Relaxed structures: Ca2CuO3

The amount of H in Ca2CuO3 was varied, by putting it in place of one O atom (next to 1 Cu) in cells of 54, 30 and 12 atoms. In each cell the atoms and the lattice relaxed.

H substituting for O (next to 1 Cu) in Ca2CuO3 (Immm), 3.7% H, relaxed in r2SCAN:
{"group": "Imm2", "cell": {"a": 9.733, "b": 11.417, "c": 12.094}, "sites": [["Ca", "2b", 0, 0.5, 0.6831], ["Ca", "2b", 0, 0.5, 0.9753], ["Ca", "4c", 0.1667, 0, 0.1846], ["Ca", "4c", 0.1678, 0, 0.4833], ["Ca", "4d", 0, 0.1655, 0.9819], ["Ca", "4d", 0, 0.1669, 0.6845], ["Ca", "8e", 0.1653, 0.3355, 0.4807], ["Ca", "8e", 0.1723, 0.3226, 0.1851], ["Cu", "2b", 0, 0.5, 0.3264], ["Cu", "4c", 0.1693, 0, 0.8329], ["Cu", "4d", 0, 0.1662, 0.3337], ["Cu", "8e", 0.1647, 0.3338, 0.8346], ["H", "2b", 0, 0.5, 0.1852], ["O", "2a", 0, 0, 0.3357], ["O", "2b", 0, 0.5, 0.4929], ["O", "4c", 0.1655, 0.5, 0.8334], ["O", "4c", 0.168, 0, 0.9935], ["O", "4c", 0.1715, 0, 0.6731], ["O", "4d", 0, 0.1634, 0.1726], ["O", "4d", 0, 0.1686, 0.494], ["O", "4d", 0, 0.334, 0.3274], ["O", "8e", 0.1634, 0.335, 0.9963], ["O", "8e", 0.1662, 0.1673, 0.8337], ["O", "8e", 0.1665, 0.3336, 0.6725]]}

H substituting for O (next to 1 Cu) in Ca2CuO3 (Immm), 3.7% H, relaxed in PBEsol:
{"group": "Imm2", "cell": {"a": 9.686, "b": 11.394, "c": 11.995}, "sites": [["Ca", "2b", 0, 0.5, 0.6831], ["Ca", "2b", 0, 0.5, 0.9751], ["Ca", "4c", 0.1666, 0, 0.1848], ["Ca", "4c", 0.1679, 0, 0.4832], ["Ca", "4d", 0, 0.1654, 0.9817], ["Ca", "4d", 0, 0.1669, 0.6846], ["Ca", "8e", 0.1653, 0.3355, 0.4805], ["Ca", "8e", 0.1723, 0.3223, 0.1852], ["Cu", "2b", 0, 0.5, 0.3264], ["Cu", "4c", 0.1697, 0, 0.8329], ["Cu", "4d", 0, 0.1662, 0.3338], ["Cu", "8e", 0.1645, 0.3338, 0.8346], ["H", "2b", 0, 0.5, 0.1861], ["O", "2a", 0, 0, 0.3359], ["O", "2b", 0, 0.5, 0.4926], ["O", "4c", 0.1653, 0.5, 0.8332], ["O", "4c", 0.1682, 0, 0.9938], ["O", "4c", 0.1718, 0, 0.6728], ["O", "4d", 0, 0.1633, 0.1723], ["O", "4d", 0, 0.1687, 0.4944], ["O", "4d", 0, 0.334, 0.3273], ["O", "8e", 0.1632, 0.335, 0.9965], ["O", "8e", 0.1662, 0.1673, 0.8337], ["O", "8e", 0.1665, 0.3336, 0.6722]]}

H substituting for O (next to 1 Cu) in Ca2CuO3 (Immm), 3.7% H, relaxed in r2SCAN+D3(BJ):
{"group": "Imm2", "cell": {"a": 9.659, "b": 11.369, "c": 12.054}, "sites": [["Ca", "2b", 0, 0.5, 0.6831], ["Ca", "2b", 0, 0.5, 0.9759], ["Ca", "4c", 0.1668, 0, 0.1845], ["Ca", "4c", 0.1677, 0, 0.4833], ["Ca", "4d", 0, 0.1655, 0.982], ["Ca", "4d", 0, 0.1669, 0.6844], ["Ca", "8e", 0.1653, 0.3354, 0.4809], ["Ca", "8e", 0.1721, 0.323, 0.185], ["Cu", "2b", 0, 0.5, 0.3262], ["Cu", "4c", 0.1694, 0, 0.833], ["Cu", "4d", 0, 0.1662, 0.3336], ["Cu", "8e", 0.1647, 0.3337, 0.8346], ["H", "2b", 0, 0.5, 0.1842], ["O", "2a", 0, 0, 0.3355], ["O", "2b", 0, 0.5, 0.4932], ["O", "4c", 0.1656, 0.5, 0.8334], ["O", "4c", 0.168, 0, 0.9937], ["O", "4c", 0.1718, 0, 0.6729], ["O", "4d", 0, 0.1636, 0.1724], ["O", "4d", 0, 0.1684, 0.4942], ["O", "4d", 0, 0.334, 0.3275], ["O", "8e", 0.1635, 0.3349, 0.9964], ["O", "8e", 0.1662, 0.1673, 0.8338], ["O", "8e", 0.1664, 0.3336, 0.6723]]}

H substituting for O (next to 1 Cu) in Ca2CuO3 (Immm), 3.7% H, relaxed in HSE06:
{"group": "Imm2", "cell": {"a": 9.759, "b": 11.457, "c": 12.101}, "sites": [["Ca", "2b", 0, 0.5, 0.6836], ["Ca", "2b", 0, 0.5, 0.9756], ["Ca", "4c", 0.1668, 0, 0.1843], ["Ca", "4c", 0.1681, 0, 0.4838], ["Ca", "4d", 0, 0.1657, 0.9821], ["Ca", "4d", 0, 0.1672, 0.6842], ["Ca", "8e", 0.1647, 0.3364, 0.4808], ["Ca", "8e", 0.1723, 0.3223, 0.1849], ["Cu", "2b", 0, 0.5, 0.3256], ["Cu", "4c", 0.169, 0, 0.8328], ["Cu", "4d", 0, 0.1659, 0.3338], ["Cu", "8e", 0.165, 0.3337, 0.8348], ["H", "2b", 0, 0.5, 0.182], ["O", "2a", 0, 0, 0.3362], ["O", "2b", 0, 0.5, 0.4948], ["O", "4c", 0.1658, 0.5, 0.8336], ["O", "4c", 0.1681, 0, 0.993], ["O", "4c", 0.1712, 0, 0.6735], ["O", "4d", 0, 0.1623, 0.173], ["O", "4d", 0, 0.1685, 0.4937], ["O", "4d", 0, 0.3335, 0.3267], ["O", "8e", 0.1633, 0.3349, 0.9962], ["O", "8e", 0.1662, 0.1671, 0.8338], ["O", "8e", 0.1669, 0.3334, 0.6728]]}

H substituting for O (next to 1 Cu) in Ca2CuO3 (Immm), 6.67% H, relaxed in r2SCAN:
30
Lattice="6.4775 -3.8124 0 4.8605 1.9104 6.0548 -4.8605 -1.9104 6.0548" pbc="T T T"
Ca 4.805 -2.002 1.796
Ca 1.619 -1.907 1.812
O 0.005 -0.018 1.961
O -1.645 -1.937 4.085
O 1.619 -1.907 4.094
O 4.883 -1.877 4.085
O 8.077 -1.909 4.083
Ca 3.223 -3.807 4.275
Ca 0.015 -0.007 4.275
Ca 3.245 -0.019 4.254
Cu 1.621 -5.714 6.044
O 4.858 -3.813 6.038
Cu -1.591 -1.916 6.043
Cu 4.829 -1.898 6.043
Cu 8.095 -1.913 6.044
O 1.61 -3.802 6.114
Cu 1.619 -1.907 6.124
O 1.628 -0.012 6.114
O 4.867 0.013 6.052
O 8.092 -0.006 6.052
Ca 3.285 -3.936 7.844
Ca 6.43 -3.69 7.844
H 1.619 -1.907 7.867
Ca 3.293 0.098 7.851
O -1.564 -1.909 7.996
O 4.802 -1.905 7.996
O 8.093 -1.886 8.016
O 0.022 0.005 10.137
Ca 4.854 -1.885 10.309
Ca 1.619 -1.907 10.398

H substituting for O (next to 1 Cu) in Ca2CuO3 (Immm), 6.67% H, relaxed in PBEsol:
30
Lattice="6.4449 -3.8057 0 4.8365 1.9077 6.0032 -4.8365 -1.9077 6.0032" pbc="T T T"
Ca 4.781 -2.001 1.778
Ca 1.611 -1.904 1.797
O 0.005 -0.019 1.948
O -1.637 -1.935 4.046
O 4.858 -1.872 4.046
O 8.034 -1.905 4.044
O 1.611 -1.904 4.065
Ca 3.207 -3.804 4.241
Ca 0.015 -0.004 4.241
Ca 3.231 -0.018 4.22
Cu 1.613 -5.704 5.992
O 4.833 -3.807 5.986
Cu -1.582 -1.912 5.992
Cu 4.803 -1.895 5.992
Cu 8.053 -1.909 5.992
O 4.845 0.012 6.001
O 8.049 -0.005 6.001
O 1.6 -3.796 6.063
Cu 1.611 -1.904 6.072
O 1.621 -0.012 6.063
Ca 3.268 -3.933 7.776
Ca 6.398 -3.68 7.776
H 1.611 -1.904 7.782
Ca 3.277 0.101 7.782
O -1.556 -1.905 7.933
O 4.777 -1.903 7.933
O 8.052 -1.881 7.951
O 0.024 0.005 10.048
Ca 4.827 -1.881 10.223
Ca 1.611 -1.904 10.314

H substituting for O (next to 1 Cu) in Ca2CuO3 (Immm), 6.67% H, relaxed in r2SCAN+D3(BJ):
30
Lattice="6.4271 -3.7959 0 4.8223 1.9014 6.035 -4.8223 -1.9014 6.035" pbc="T T T"
Ca 4.772 -1.99 1.791
Ca 1.606 -1.899 1.805
O 0.006 -0.016 1.956
O -1.632 -1.928 4.07
O 1.606 -1.899 4.076
O 4.844 -1.869 4.07
O 8.014 -1.899 4.067
Ca 3.217 -0.018 4.239
Ca 3.198 -3.788 4.259
Ca 0.014 -0.009 4.259
Cu 1.609 -5.689 6.024
O 4.82 -3.797 6.019
Cu -1.577 -1.907 6.023
Cu 4.79 -1.89 6.023
Cu 8.031 -1.905 6.024
O 4.828 0.012 6.032
O 8.029 -0.007 6.032
O 1.598 -3.784 6.093
Cu 1.606 -1.899 6.108
O 1.615 -0.013 6.093
Ca 3.258 -3.913 7.82
Ca 6.382 -3.68 7.82
Ca 3.263 0.094 7.826
H 1.606 -1.899 7.856
O -1.547 -1.9 7.972
O 4.76 -1.898 7.972
O 8.029 -1.879 7.991
O 0.021 0.003 10.102
Ca 4.818 -1.878 10.274
Ca 1.606 -1.899 10.356

H substituting for O (next to 1 Cu) in Ca2CuO3 (Immm), 6.67% H, relaxed in HSE06:
30
Lattice="6.4942 -3.7992 0 4.871 1.9002 6.0983 -4.871 -1.9002 6.0983" pbc="T T T"
Ca 4.834 -1.975 1.82
Ca 1.623 -1.9 1.794
O -0.009 -0.022 1.95
O 1.623 -1.9 4
O -1.636 -1.932 4.137
O 4.883 -1.868 4.137
O 8.104 -1.912 4.128
Ca 3.22 -3.755 4.296
Ca 0.027 -0.044 4.296
Ca 3.228 -0.047 4.265
O 4.871 -3.799 6.08
Cu -1.587 -1.911 6.082
Cu 4.834 -1.888 6.082
Cu 8.128 -1.912 6.084
O 4.857 0.018 6.083
O 1.62 -3.774 6.167
Cu 1.623 -1.9 6.186
O 1.627 -0.025 6.167
Ca 3.285 -3.894 7.904
Ca 6.456 -3.705 7.904
Ca 3.284 0.076 7.919
O -1.565 -1.903 8.023
O 4.812 -1.896 8.023
O 8.127 -1.877 8.049
H 1.623 -1.9 8.149
O 6.508 -3.786 10.227
Ca 4.89 -1.852 10.364
Ca 1.623 -1.9 10.468
Cu 6.484 -3.787 12.183
O 3.261 -1.917 12.181

H substituting for O (next to 1 Cu) in Ca2CuO3 (Immm), 16.7% H, relaxed in r2SCAN:
12
Lattice="-3.2264 -3.7669 0 -3.2173 3.7592 0 -1.6087 1.8796 -6.2116" pbc="T T T"
O -4.833 -0.046 -6.16
Cu -4.83 1.876 -6.204
O -4.828 3.797 -6.16
Ca -3.222 -0.004 -4.378
Ca -3.217 3.759 -4.389
O -4.83 1.876 -4.197
H -1.609 1.88 -4.141
O -3.217 3.759 -2.14
O -3.222 -0.004 -2.047
Ca -4.83 1.876 -1.88
Ca -1.609 1.88 -1.735
Cu -3.217 3.759 -0.051

H substituting for O (next to 1 Cu) in Ca2CuO3 (Immm), 16.7% H, relaxed in PBEsol:
12
Lattice="-3.2095 -3.7926 0 -3.2003 3.7847 0 -1.6001 1.8923 -6.0984" pbc="T T T"
Cu -4.805 1.888 -6.094
O -4.81 -0.047 -6.047
O -4.8 3.824 -6.047
Ca -3.205 -0.004 -4.305
Ca -3.2 3.785 -4.309
H -1.6 1.892 -4.159
O -4.805 1.888 -4.116
O -3.2 3.785 -2.078
O -3.205 -0.004 -2.01
Ca -4.805 1.888 -1.831
Ca -1.6 1.892 -1.691
Cu -3.2 3.785 -0.003

H substituting for O (next to 1 Cu) in Ca2CuO3 (Immm), 16.7% H, relaxed in r2SCAN+D3(BJ):
12
Lattice="-3.201 -3.7548 0 -3.1921 3.7471 0 -1.596 1.8736 -6.1814" pbc="T T T"
Cu -4.793 1.87 -6.175
O -4.794 -0.044 -6.131
O -4.791 3.783 -6.131
Ca -3.197 -0.004 -4.355
Ca -3.192 3.747 -4.367
O -4.793 1.87 -4.173
H -1.596 1.874 -4.13
O -3.192 3.747 -2.127
O -3.197 -0.004 -2.041
Ca -4.793 1.87 -1.867
Ca -1.596 1.874 -1.732
Cu -3.192 3.747 -0.041

H substituting for O (next to 1 Cu) in Ca2CuO3 (Immm), 16.7% H, relaxed in HSE06:
12
Lattice="-3.2347 -3.7261 0 -3.2215 3.7149 0 -1.6108 1.8574 -6.3251" pbc="T T T"
O -4.846 -0.033 -6.265
Cu -4.839 1.852 -6.315
O -4.832 3.737 -6.265
Ca -3.228 -0.006 -4.451
Ca -3.222 3.715 -4.459
O -4.839 1.852 -4.267
H -1.611 1.857 -4.14
O -3.222 3.715 -2.211
O -3.228 -0.006 -2.095
Ca -4.839 1.852 -1.942
Ca -1.611 1.857 -1.78
Cu -3.222 3.715 -0.086

H substituting for O (next to 1 Cu) in Ca2CuO3 (Immm), 16.7% H, relaxed in HISS:
12
Lattice="-3.2224 -3.6967 0 -3.2067 3.6834 0 -1.6034 1.8417 -6.35" pbc="T T T"
O -4.822 -0.028 -6.287
Cu -4.818 1.835 -6.341
O -4.814 3.698 -6.287
Ca -3.215 -0.007 -4.465
Ca -3.207 3.683 -4.477
O -4.818 1.835 -4.297
H -1.603 1.842 -4.112
O -3.207 3.683 -2.238
O -3.215 -0.007 -2.086
Ca -4.818 1.835 -1.957
Ca -1.603 1.842 -1.794
Cu -3.207 3.683 -0.11
